Ni2CuS6 (C2/m)

Ni2CuS6 was modelled from Ni2CuSe6 (C2/m) by replacing Se by S.

How was it computed?
We optimised the atoms and lattice with plane-wave r2SCAN+D3(BJ) in our DFT code, keeping the symmetry. For comparison we relaxed it with rVV10 (our DFT code).

Computing times, on virtual CPUs of a shared AMD EPYC server
Method | k-points | One run
r2SCAN+D3(BJ) (our DFT code) | 10×10×4 | 94 s on 1 CPU
r2SCAN+D3(BJ) (GPAW) | 10×10×4 | not given
rVV10 (our DFT code) | 10×10×4 | 94 s on 1 CPU
r2SCAN+rVV10 (our DFT code) | 10×10×4 | 57 s on 1 CPU
PBEsol+DMFT (w2dynamics) | 10×10×10 | not given
One run is the wall time to compute the 9-atom cell from scratch, at fixed geometry with those k-points, plus any analysis of its bands, orbitals and charges, which differs between methods. DMFT's k-points and times are for primitive cells, which can have fewer atoms, and one run covers its bands and all the iterations of its loop.

The cell's proportions changed by 57% as it relaxed. The properties listed below are for a state with no moment on Ni. The formation energy's elemental references include the S8 molecule. The density of states is a broadened average over interpolated bands, and can be 20% or more from the value at the Fermi level itself.

Where are the atoms?
Monoclinic, C2/m (No. 12), with a = 8.927 Å, b = 3.575 Å, c = 9.385 Å, β = 106.4°
Ni 4i (0.328, 0, 0.666)
Cu 2a (0, 0, 0)
S 4i (0.104, 0, 0.471), 4i (0.239, 0, 0.206), 4i (0.443, 0, 0.149)

What does the calculation predict?
Property | r2SCAN+D3(BJ) | rVV10
Formation energy (eV/atom) | −0.328 | −0.302
Volume per atom (Å³) | 15.96 | 17.01
Bulk modulus (GPa) | n/a | 87
Density of states at E_F (states/eV per atom) | 0.55 | 0.59
Shear modulus (GPa) | n/a | 19
Highest phonon at Γ (cm⁻¹) | n/a | 442

It has no band gap in r2SCAN+D3(BJ), and the states at the Fermi level are mainly Ni d and S p. The hybrid HSE06+D3(BJ) in our DFT code has no result, as it relaxes the parent to another structure. Dynamical mean-field theory (PBEsol+DMFT in w2dynamics; U = 8.5 eV and J = 0.93 eV on Ni d; a static U of 3 eV on S p) describes the paramagnet at 600 K. Such results depend on U and J, and some true Mott insulators stay metals. The paramagnet is a Fermi liquid. It has a mass enhancement of 1.6 and no large unscreened d moment.

What is known of its stability?
At 0 K, rVV10 finds no imaginary vibration at the zone centre.